Crystal record: K2AuAgO4 (Amm2)

The starting structure is a calculated one from the Open Quantum Materials Database.

How was it computed?
The geometry is from HSE06 (our DFT code, 420 eV cutoff) under symmetry constraints. Single-point runs followed with r2SCAN+D3(BJ)-ATM (our DFT code). Values from r2SCAN (our DFT code) and the machine-learned potential MACE-MPA-0 follow a separate relaxation.

Computing times, on virtual CPUs of a shared AMD EPYC server
Method | k-points | One run
HSE06 (our DFT code) | 5×7×7 | 52 s on 4 CPUs
HSE06 (VASP) | 3×4×4 | not given
r2SCAN (our DFT code) | 5×7×7 | 73 s on 1 CPU
r2SCAN+D3(BJ)-ATM (our DFT code) | 5×7×7 | 2.2 min on 1 CPU
HSEsol (our DFT code) | 3×4×4 | 64 s on 1 CPU
MACE-MPA-0 | n/a | under 1 s on 1 CPU
One run is the wall time to compute the 8-atom cell from scratch, at fixed geometry with those k-points, plus any analysis of its bands, orbitals and charges, which differs between methods. Semilocal runs correct the energies, forces and stresses of HSE06 (VASP) and HSEsol (our DFT code) for a coarse k-mesh, and a single run's time leaves them out.

Where are the atoms?
The crystal is orthorhombic (Amm2). Its primitive cell in POSCAR format:
K2AuAgO4
1.0
5.9208 0 0
0 2.1849 6.0304
0 -2.1849 6.0304
O K Ag Au
4 2 1 1
Direct
0.2432 0.4002 0.4002
0.7568 0.4002 0.4002
0.2537 0.1802 0.1802
0.7463 0.1802 0.1802
0 0.9969 0.9969
0.5 0.5846 0.5846
0 0.2878 0.2878
0.5 0.2927 0.2927

K has 6 O at 2.67 to 2.87 Å; Ag has 4 O at 1.98 Å; Au has 4 O at 1.99 to 2.00 Å.

What does the calculation predict?
Band gap (eV): HSE06 gives 2.38, r2SCAN gives 1.03, r2SCAN+D3(BJ)-ATM gives 1.11
Formation energy (eV/atom): HSE06 gives −0.651, r2SCAN gives −0.840, MACE-MPA-0 gives −0.889
Volume per atom (Å³): HSE06 gives 19.50, r2SCAN gives 18.86, MACE-MPA-0 gives 20.55
Bulk modulus (GPa): MACE-MPA-0 gives 28
Harmonic-mean electron mass (m_e): r2SCAN gives 1.121, r2SCAN+D3(BJ)-ATM gives 1.130
Shear modulus (GPa): MACE-MPA-0 gives 14
Debye temperature from elasticity (K): MACE-MPA-0 gives 212

In HSE06 the gap is indirect; the valence edge is mainly O p and Au d.

What is known of its stability?
At 0 K, PBEsol in our DFT code finds no imaginary vibration at the zone centre.